Relaxed structures: C12H12N2Te2

A uniaxial stress strained C12H12N2Te2 along [001]. Positive strain is tensile. The atoms and the rest of the lattice relaxed, so that the only stress is the imposed one.

C12H12N2Te2 (P-1), -1.5% uniaxial strain along [001], relaxed in r2SCAN+D3(BJ):
{"group": "P-1", "cell": {"a": 6.695, "b": 7.487, "c": 7.575, "alpha": 64.6, "beta": 67.99, "gamma": 87.89}, "sites": [["C", "2i", 0.0213, 0.6789, 0.6342], ["C", "2i", 0.0627, 0.2131, 0.5193], ["C", "2i", 0.0726, 0.8386, 0.2701], ["C", "2i", 0.2813, 0.7871, 0.2185], ["C", "2i", 0.286, 0.1569, 0.459], ["C", "2i", 0.3488, 0.6827, 0.382], ["H", "2i", 0.0136, 0.92, 0.1468], ["H", "2i", 0.3096, 0.0809, 0.3589], ["H", "2i", 0.314, 0.0563, 0.5996], ["H", "2i", 0.3888, 0.8269, 0.0552], ["H", "2i", 0.4117, 0.2882, 0.3691], ["H", "2i", 0.4892, 0.3596, 0.6501], ["N", "2i", 0.2209, 0.6279, 0.5867], ["Te", "2i", 0.1724, 0.4134, 0.0376]]}

C12H12N2Te2 (P-1), -1.5% uniaxial strain along [001], relaxed in rVV10:
{"group": "P-1", "cell": {"a": 6.647, "b": 7.518, "c": 7.561, "alpha": 64.88, "beta": 88.58, "gamma": 68.54}, "sites": [["C", "2i", 0.0146, 0.6341, 0.6787], ["C", "2i", 0.067, 0.5225, 0.2094], ["C", "2i", 0.071, 0.265, 0.8448], ["C", "2i", 0.28, 0.2141, 0.791], ["C", "2i", 0.2904, 0.464, 0.1504], ["C", "2i", 0.3459, 0.3803, 0.6827], ["H", "2i", 0.014, 0.1394, 0.9305], ["H", "2i", 0.3126, 0.3611, 0.0763], ["H", "2i", 0.3162, 0.6069, 0.048], ["H", "2i", 0.3897, 0.0493, 0.8327], ["H", "2i", 0.4207, 0.3756, 0.2793], ["H", "2i", 0.4914, 0.6513, 0.3607], ["N", "2i", 0.2154, 0.5871, 0.6262], ["Te", "2i", 0.1809, 0.0315, 0.4165]]}

C12H12N2Te2 (P-1), -1.5% uniaxial strain along [001], relaxed in r2SCAN+rVV10:
{"group": "P-1", "cell": {"a": 6.694, "b": 7.446, "c": 7.557, "alpha": 64.69, "beta": 68.02, "gamma": 87.97}, "sites": [["C", "2i", 0.0207, 0.6788, 0.6348], ["C", "2i", 0.0632, 0.2132, 0.5192], ["C", "2i", 0.0721, 0.8378, 0.2701], ["C", "2i", 0.2808, 0.7861, 0.2187], ["C", "2i", 0.2864, 0.1565, 0.4591], ["C", "2i", 0.3484, 0.6819, 0.3827], ["H", "2i", 0.0129, 0.9188, 0.1463], ["H", "2i", 0.3097, 0.0792, 0.3594], ["H", "2i", 0.3144, 0.056, 0.6003], ["H", "2i", 0.3885, 0.8256, 0.055], ["H", "2i", 0.4125, 0.2885, 0.3683], ["H", "2i", 0.4894, 0.3604, 0.6494], ["N", "2i", 0.2202, 0.6275, 0.5877], ["Te", "2i", 0.173, 0.4131, 0.0365]]}

C12H12N2Te2 (P-1), +1.5% uniaxial strain along [001], relaxed in r2SCAN+D3(BJ):
{"group": "P-1", "cell": {"a": 6.747, "b": 7.458, "c": 7.804, "alpha": 62.79, "beta": 66.9, "gamma": 86.95}, "sites": [["C", "2i", 0.0232, 0.6775, 0.6354], ["C", "2i", 0.0613, 0.2157, 0.5159], ["C", "2i", 0.0742, 0.8356, 0.2757], ["C", "2i", 0.2837, 0.7859, 0.2239], ["C", "2i", 0.2853, 0.1605, 0.4561], ["C", "2i", 0.3523, 0.6844, 0.3848], ["H", "2i", 0.0146, 0.9152, 0.1542], ["H", "2i", 0.3102, 0.0539, 0.5959], ["H", "2i", 0.313, 0.0883, 0.3558], ["H", "2i", 0.3914, 0.8254, 0.0623], ["H", "2i", 0.4105, 0.2949, 0.3678], ["H", "2i", 0.4846, 0.3554, 0.6482], ["N", "2i", 0.2239, 0.6291, 0.5878], ["Te", "2i", 0.1731, 0.4173, 0.0391]]}

C12H12N2Te2 (P-1), +1.5% uniaxial strain along [001], relaxed in rVV10:
{"group": "P-1", "cell": {"a": 6.687, "b": 7.54, "c": 7.745, "alpha": 62.83, "beta": 67.42, "gamma": 87.63}, "sites": [["C", "2i", 0.0176, 0.6779, 0.6339], ["C", "2i", 0.0641, 0.211, 0.5215], ["C", "2i", 0.0743, 0.8422, 0.2678], ["C", "2i", 0.2843, 0.7895, 0.2174], ["C", "2i", 0.2882, 0.1519, 0.4643], ["C", "2i", 0.351, 0.6839, 0.3819], ["H", "2i", 0.0168, 0.9261, 0.1431], ["H", "2i", 0.3096, 0.0425, 0.6072], ["H", "2i", 0.3145, 0.0821, 0.3611], ["H", "2i", 0.3943, 0.8304, 0.054], ["H", "2i", 0.4191, 0.2833, 0.3776], ["H", "2i", 0.4851, 0.3575, 0.6501], ["N", "2i", 0.2196, 0.6271, 0.5873], ["Te", "2i", 0.1813, 0.4193, 0.0341]]}

C12H12N2Te2 (P-1), +1.5% uniaxial strain along [001], relaxed in r2SCAN+rVV10:
{"group": "P-1", "cell": {"a": 6.748, "b": 7.417, "c": 7.785, "alpha": 62.88, "beta": 66.93, "gamma": 87.06}, "sites": [["C", "2i", 0.0229, 0.6775, 0.6359], ["C", "2i", 0.0614, 0.2159, 0.5159], ["C", "2i", 0.0741, 0.8346, 0.2755], ["C", "2i", 0.2837, 0.785, 0.224], ["C", "2i", 0.2854, 0.1604, 0.4563], ["C", "2i", 0.3522, 0.6838, 0.3854], ["H", "2i", 0.0145, 0.9138, 0.1535], ["H", "2i", 0.3104, 0.0541, 0.5967], ["H", "2i", 0.3128, 0.0865, 0.3567], ["H", "2i", 0.3917, 0.8242, 0.062], ["H", "2i", 0.411, 0.2957, 0.3668], ["H", "2i", 0.4845, 0.3558, 0.6476], ["N", "2i", 0.2236, 0.6288, 0.5886], ["Te", "2i", 0.1736, 0.4171, 0.0381]]}

C12H12N2Te2 (P-1), +3% uniaxial strain along [001], relaxed in r2SCAN+D3(BJ):
{"group": "P-1", "cell": {"a": 6.776, "b": 7.451, "c": 7.909, "alpha": 118.02, "beta": 110.04, "gamma": 93.54}, "sites": [["C", "2i", 0.0241, 0.6874, 0.3639], ["C", "2i", 0.0603, 0.2686, 0.4856], ["C", "2i", 0.0754, 0.8875, 0.7216], ["C", "2i", 0.2843, 0.3829, 0.5447], ["C", "2i", 0.2852, 0.9881, 0.7733], ["C", "2i", 0.354, 0.9285, 0.6136], ["H", "2i", 0.0159, 0.9292, 0.8425], ["H", "2i", 0.3072, 0.3533, 0.4049], ["H", "2i", 0.3142, 0.5534, 0.6454], ["H", "2i", 0.393, 0.1095, 0.934], ["H", "2i", 0.4096, 0.3345, 0.6317], ["H", "2i", 0.4825, 0.9995, 0.353], ["N", "2i", 0.2253, 0.7822, 0.4116], ["Te", "2i", 0.1736, 0.5404, 0.9603]]}

C12H12N2Te2 (P-1), +3% uniaxial strain along [001], relaxed in rVV10:
{"group": "P-1", "cell": {"a": 6.693, "b": 7.548, "c": 7.86, "alpha": 61.84, "beta": 67.0, "gamma": 87.06}, "sites": [["C", "2i", 0.0181, 0.677, 0.6339], ["C", "2i", 0.0642, 0.2112, 0.5206], ["C", "2i", 0.0742, 0.8424, 0.2697], ["C", "2i", 0.2847, 0.7896, 0.2194], ["C", "2i", 0.2887, 0.1518, 0.4639], ["C", "2i", 0.3521, 0.6839, 0.3828], ["H", "2i", 0.0165, 0.9271, 0.1457], ["H", "2i", 0.3084, 0.0385, 0.6066], ["H", "2i", 0.317, 0.0851, 0.3599], ["H", "2i", 0.3947, 0.8306, 0.0569], ["H", "2i", 0.4199, 0.2836, 0.3789], ["H", "2i", 0.4834, 0.3571, 0.6496], ["N", "2i", 0.2208, 0.6266, 0.5873], ["Te", "2i", 0.182, 0.4214, 0.0355]]}

C12H12N2Te2 (P-1), +3% uniaxial strain along [001], relaxed in r2SCAN+rVV10:
{"group": "P-1", "cell": {"a": 6.774, "b": 7.406, "c": 7.893, "alpha": 117.92, "beta": 110.13, "gamma": 93.42}, "sites": [["C", "2i", 0.0238, 0.6868, 0.3634], ["C", "2i", 0.0607, 0.2686, 0.4858], ["C", "2i", 0.0749, 0.8882, 0.7215], ["C", "2i", 0.2849, 0.3829, 0.5451], ["C", "2i", 0.2849, 0.9885, 0.7731], ["C", "2i", 0.3538, 0.9283, 0.6131], ["H", "2i", 0.0153, 0.9305, 0.8427], ["H", "2i", 0.3082, 0.3527, 0.4049], ["H", "2i", 0.3148, 0.5545, 0.6456], ["H", "2i", 0.393, 0.1104, 0.9342], ["H", "2i", 0.4101, 0.3341, 0.6329], ["H", "2i", 0.4824, 0.9998, 0.3535], ["N", "2i", 0.225, 0.7816, 0.4108], ["Te", "2i", 0.174, 0.5415, 0.9611]]}

C12H12N2Te2 (P-1), +3% uniaxial strain along [001], other dimensions held, relaxed in r2SCAN+D3(BJ):
{"group": "P-1", "cell": {"a": 6.735, "b": 7.532, "c": 7.921, "alpha": 62.94, "beta": 66.91, "gamma": 86.92}, "sites": [["C", "2i", 0.0237, 0.6762, 0.6382], ["C", "2i", 0.0624, 0.2178, 0.5097], ["C", "2i", 0.072, 0.8332, 0.2848], ["C", "2i", 0.2819, 0.7837, 0.2326], ["C", "2i", 0.2869, 0.1632, 0.4494], ["C", "2i", 0.3518, 0.6827, 0.39], ["H", "2i", 0.0117, 0.9129, 0.1658], ["H", "2i", 0.3124, 0.0572, 0.5864], ["H", "2i", 0.3144, 0.0926, 0.3497], ["H", "2i", 0.3888, 0.8227, 0.0733], ["H", "2i", 0.4122, 0.296, 0.3633], ["H", "2i", 0.4849, 0.3572, 0.6437], ["N", "2i", 0.2246, 0.628, 0.5901], ["Te", "2i", 0.1722, 0.4174, 0.041]]}

C12H12N2Te2 (P-1), +3% uniaxial strain along [001], other dimensions held, relaxed in rVV10:
{"group": "P-1", "cell": {"a": 6.703, "b": 7.587, "c": 7.861, "alpha": 63.16, "beta": 67.31, "gamma": 87.52}, "sites": [["C", "2i", 0.0182, 0.6766, 0.6369], ["C", "2i", 0.0652, 0.2139, 0.5145], ["C", "2i", 0.0719, 0.8391, 0.2777], ["C", "2i", 0.2819, 0.7872, 0.2266], ["C", "2i", 0.2896, 0.1563, 0.4561], ["C", "2i", 0.3499, 0.6826, 0.3871], ["H", "2i", 0.0135, 0.9223, 0.1559], ["H", "2i", 0.3129, 0.049, 0.5957], ["H", "2i", 0.3159, 0.0864, 0.3546], ["H", "2i", 0.3909, 0.8276, 0.0655], ["H", "2i", 0.4192, 0.287, 0.3705], ["H", "2i", 0.4863, 0.3586, 0.6459], ["N", "2i", 0.2201, 0.6265, 0.5896], ["Te", "2i", 0.1799, 0.4194, 0.0359]]}

C12H12N2Te2 (P-1), +3% uniaxial strain along [001], other dimensions held, relaxed in r2SCAN+rVV10:
{"group": "P-1", "cell": {"a": 6.735, "b": 7.49, "c": 7.902, "alpha": 63.03, "beta": 66.89, "gamma": 86.98}, "sites": [["C", "2i", 0.0234, 0.6764, 0.6387], ["C", "2i", 0.0626, 0.218, 0.5095], ["C", "2i", 0.0718, 0.8321, 0.2848], ["C", "2i", 0.2819, 0.7827, 0.2326], ["C", "2i", 0.2872, 0.1632, 0.4491], ["C", "2i", 0.3519, 0.6824, 0.3903], ["H", "2i", 0.0111, 0.911, 0.1655], ["H", "2i", 0.3133, 0.0581, 0.5866], ["H", "2i", 0.3141, 0.0904, 0.3506], ["H", "2i", 0.389, 0.8213, 0.0728], ["H", "2i", 0.4127, 0.2969, 0.3612], ["H", "2i", 0.4844, 0.3572, 0.6435], ["N", "2i", 0.2245, 0.6281, 0.5908], ["Te", "2i", 0.1728, 0.4171, 0.0399]]}
